Computed properties of Li6SiWO8 (Pm)

Li6SiWO8 was derived from Li6SiMoO8 (Pm; itself made from Li3PO4 by substitution) by replacing Mo by W.

VASP relaxed the cell in PBE, with PBE PAW potentials (Li_sv, O, Si, W_sv), a 520 eV cutoff, Gaussian smearing of 0.02 eV. That geometry also served for the hybrid HSE06@PBE (GPAW) and r2SCAN (GPAW). A copy was also relaxed with the machine-learned potential PET-OMAD-S.

Computing times, on virtual CPUs of a shared server
Method | k-points | One run
PBE (VASP) | 6×5×5 | not given
r2SCAN (GPAW) | 6×5×5 | 8.4 min on 8 CPUs
HSE06@PBE (GPAW) | 3×3×3 | 3.2 min on 4 CPUs
PET-OMAD-S | n/a | under 1 s on 1 CPU
One run is the wall time to compute the 16-atom cell from scratch, at fixed geometry with those k-points, plus any analysis of its bands, orbitals and charges, which differs between methods.

Spin-orbit coupling is left out of the properties listed below, though the crystal holds W.

Monoclinic, Pm (No. 6), with a = 5.013 Å, b = 6.357 Å, c = 5.470 Å, β = 90.1°
Li 1a (0.486, 0, 0.208), 1b (0.995, 1/2, 0.860), 2c (0.482, 0.284, 0.655), 2c (0.000, 0.278, 0.323)
O 2c (0.886, 0.232, 0.674), 1b (0.380, 1/2, 0.881), 1b (0.822, 1/2, 0.166), 1a (0.363, 0, 0.816), 2c (0.385, 0.286, 0.313), 1a (0.897, 0, 0.144)
Si 1b (0.492, 1/2, 0.167)
W 1a (0.004, 0, 0.830)

Li has 4 O at 1.88 to 2.23 Å; Si has 4 O at 1.65 to 1.67 Å; W has 4 O at 1.80 Å.

Property | Method and value
Band gap (eV) | PBE gives 3.31, HSE06@PBE gives 5.26, r2SCAN gives 3.65
Formation energy (eV/atom) | PBE gives −2.351
Volume per atom (Å³) | PBE gives 10.89, PET-OMAD-S gives 10.52
Bulk modulus (GPa) | PET-OMAD-S gives 64

In PBE the gap is nearly direct; the valence edge is mainly O p; the conduction edge is mainly W d and O p.

At 0 K, PET-OMAD-S finds no imaginary vibration in a supercell of 64 atoms.